Relaxed structures: TiO2

In TiO2, one Ti atom in 8 was replaced by Na, Mg or Cu. All runs used one cell of 24 atoms, in which the atoms and the lattice relaxed.

Na substituting for Ti in TiO2 (P21/c), 1 in 8, spin-polarized, relaxed in r2SCAN:
24
Lattice="4.1382 0.0373 5.2583 -4.9111 4.8785 -0.0671 -4.9458 -4.9124 -0.1134" pbc="T T T"
O -4.563 -1.496 0.42
O -2.754 -3.064 0.472
O -2.976 1.607 0.658
Ti -6.245 -2.503 0.959
Ti -1.352 -2.199 1.27
Na 1.013 0.016 1.417
Ti -4.073 0.201 1.384
O -2.418 -0.726 1.763
O -6.816 -1.032 1.857
O -5.522 1.229 2.215
O -0.676 1.497 2.524
O -0.409 -1.302 2.948
O -4.778 -1.053 2.952
O -3.155 -3.827 3.24
O -3.299 1.065 3.201
Ti -6.595 -0.197 3.573
Ti -1.869 -0.151 3.578
Ti 0.376 -2.647 4.067
Ti 0.525 2.107 4.07
O 1.715 -1.124 4.279
O -2.864 -1.414 4.442
O -1.041 -3.704 4.836
O -0.82 0.738 4.923
O -1.016 3.387 5.164

Na substituting for Ti in TiO2 (P21/c), 1 in 8, spin-polarized, relaxed in r2SCAN+D3(BJ):
24
Lattice="4.1279 0.035 5.242 -4.8917 4.8618 -0.0748 -4.9277 -4.8969 -0.1156" pbc="T T T"
O -4.541 -1.494 0.407
O -2.744 -3.065 0.47
O -2.969 1.606 0.657
Ti -6.219 -2.502 0.945
Ti -1.343 -2.198 1.259
Na 1.013 0.01 1.41
Ti -4.058 0.195 1.377
O -2.401 -0.724 1.744
O -6.783 -1.02 1.831
O -5.501 1.229 2.22
O -0.677 1.489 2.522
O -0.393 -1.289 2.928
O -4.754 -1.05 2.929
O -3.145 -3.823 3.227
O -3.281 1.058 3.184
Ti -6.565 -0.198 3.552
Ti -1.851 -0.148 3.56
Ti 0.373 -2.638 4.05
Ti 0.521 2.108 4.058
O 1.714 -1.131 4.261
O -2.849 -1.415 4.418
O -1.038 -3.698 4.832
O -0.827 0.742 4.918
O -0.992 3.373 5.137

Mg substituting for Ti in TiO2 (P21/c), 1 in 8, spin-polarized, relaxed in r2SCAN:
24
Lattice="4.0008 -0.0001 4.9894 -4.8358 4.8338 -0.0316 -4.8734 -4.871 -0.0014" pbc="T T T"
O -4.596 -1.209 0.149
O -4.646 3.627 0.069
O -2.834 -3.265 0.716
O -2.892 1.558 0.767
Ti -6.038 2.684 0.983
Ti -6.085 -2.246 1.078
Ti -4.033 0.214 1.407
Mg 0.825 0.132 1.511
O -7.175 -0.93 1.743
O -2.435 -0.899 1.716
O -5.494 1.22 2.264
O -0.744 1.276 2.372
O -4.961 -1.257 2.628
O -0.248 -1.278 2.659
O -3.304 0.829 3.272
O 1.587 0.906 3.301
Ti -6.536 -0.275 3.52
Ti -1.688 -0.262 3.545
Ti 0.329 -2.666 3.897
Ti 0.402 2.173 3.9
O -2.843 -1.575 4.237
O -2.863 3.297 4.18
O -1.123 -3.635 4.74
O -1.106 1.131 4.821

Mg substituting for Ti in TiO2 (P21/c), 1 in 8, spin-polarized, relaxed in PBEsol (doubtful):
24
Lattice="3.9347 0.0135 4.9181 -4.8082 4.8559 0.024 -4.8286 -4.8762 0.0139" pbc="T T T"
O -4.625 3.629 0.089
O -4.564 -1.182 0.161
O -2.836 -3.231 0.74
O -2.863 1.604 0.794
Ti -6.091 2.664 1.035
Ti -6.016 -2.215 1.094
Ti -4.023 0.248 1.426
Mg 0.81 0.148 1.47
O -2.405 -0.812 1.692
O -7.13 -0.92 1.767
O -5.508 1.209 2.32
O -0.746 1.299 2.386
O -0.267 -1.304 2.626
O -4.913 -1.245 2.616
O -3.291 0.857 3.232
O 1.552 0.885 3.317
Ti -6.484 -0.253 3.542
Ti -1.673 -0.255 3.512
Ti 0.337 -2.691 3.895
Ti 0.354 2.196 3.883
O -2.853 -1.556 4.188
O -2.891 3.315 4.159
O -1.167 -3.632 4.726
O -1.131 1.16 4.804

Mg substituting for Ti in TiO2 (P21/c), 1 in 8, spin-polarized, relaxed in r2SCAN+D3(BJ):
24
Lattice="3.9863 0.0013 4.9645 -4.8206 4.8224 -0.0282 -4.857 -4.8584 -0.0018" pbc="T T T"
O -4.575 -1.201 0.137
O -4.622 3.62 0.061
O -2.827 -3.248 0.724
O -2.887 1.562 0.776
Ti -6.016 2.677 0.98
Ti -6.065 -2.239 1.071
Ti -4.024 0.213 1.405
Mg 0.817 0.139 1.499
O -7.15 -0.911 1.719
O -2.425 -0.889 1.7
O -5.484 1.217 2.27
O -0.751 1.27 2.374
O -4.942 -1.259 2.603
O -0.239 -1.275 2.634
O -3.298 0.817 3.27
O 1.577 0.895 3.294
Ti -6.51 -0.267 3.501
Ti -1.676 -0.257 3.526
Ti 0.327 -2.658 3.881
Ti 0.393 2.17 3.885
O -2.832 -1.581 4.206
O -2.85 3.282 4.15
O -1.123 -3.626 4.734
O -1.112 1.131 4.812

Cu substituting for Ti in TiO2 (P21/c), 1 in 8, spin-polarized, relaxed in r2SCAN:
24
Lattice="3.9742 -0.0799 5.0356 -4.8743 4.8734 -0.0539 -4.7703 -4.7714 0.0233" pbc="T T T"
O -4.609 -1.073 0.223
O -4.678 3.816 0.227
O -2.817 1.517 0.615
O -2.829 -3.302 0.686
Ti -6.009 -2.152 1.031
Ti -1.29 -2.171 1.106
Ti -3.954 0.311 1.409
Cu 0.919 0.033 1.687
O -7.183 -0.888 1.835
O -2.439 -0.902 1.839
O -5.444 1.23 2.208
O -0.573 1.163 2.219
O -0.229 -1.303 2.772
O -5.049 -1.233 2.754
O -3.22 0.935 3.157
O 1.584 0.858 3.185
Ti -1.706 -0.254 3.58
Ti -6.47 -0.192 3.614
Ti 0.38 2.147 3.899
Ti 0.468 -2.737 4.011
O -2.876 -1.466 4.338
O -2.89 3.335 4.325
O -1.169 -3.507 4.66
O -1.088 1.228 4.733

Cu substituting for Ti in TiO2 (P21/c), 1 in 8, spin-polarized, relaxed in PBEsol:
24
Lattice="3.9438 -0.0783 4.975 -4.8482 4.8776 -0.0428 -4.7547 -4.7853 0.0378" pbc="T T T"
O -4.572 -1.079 0.191
O -4.64 3.81 0.199
O -2.818 1.554 0.649
O -2.835 -3.278 0.716
Ti -5.972 -2.156 1.035
Ti -6.136 2.703 1.048
Ti -3.954 0.315 1.4
Cu 0.909 0.035 1.666
O -7.129 -0.861 1.809
O -2.424 -0.87 1.789
O -5.441 1.23 2.243
O -0.592 1.165 2.24
O -0.233 -1.323 2.706
O -5.016 -1.244 2.7
O 1.556 0.837 3.192
O -3.228 0.902 3.161
Ti -1.699 -0.263 3.544
Ti -6.439 -0.202 3.594
Ti 0.356 2.149 3.871
Ti 0.437 -2.748 3.97
O -2.866 -1.498 4.274
O -2.873 3.305 4.25
O -1.194 -3.527 4.657
O -1.106 1.212 4.734

Cu substituting for Ti in TiO2 (P21/c), 1 in 8, spin-polarized, relaxed in r2SCAN+D3(BJ):
24
Lattice="3.9598 -0.081 5.0087 -4.8576 4.8641 -0.0541 -4.753 -4.7615 0.0244" pbc="T T T"
O -4.584 -1.072 0.205
O -4.653 3.808 0.211
O -2.81 1.521 0.62
O -2.824 -3.294 0.692
Ti -5.983 -2.148 1.028
Ti -6.141 2.695 1.044
Ti -3.945 0.308 1.403
Cu 0.916 0.035 1.676
O -7.154 -0.88 1.82
O -2.43 -0.895 1.82
O -5.432 1.228 2.214
O -0.579 1.159 2.221
O -0.223 -1.304 2.742
O -5.019 -1.228 2.724
O -3.21 0.93 3.146
O 1.575 0.851 3.177
Ti -1.696 -0.251 3.559
Ti -6.444 -0.193 3.594
Ti 0.374 2.148 3.883
Ti 0.458 -2.731 3.988
O -2.864 -1.466 4.31
O -2.878 3.321 4.294
O -1.171 -3.505 4.652
O -1.09 1.223 4.725
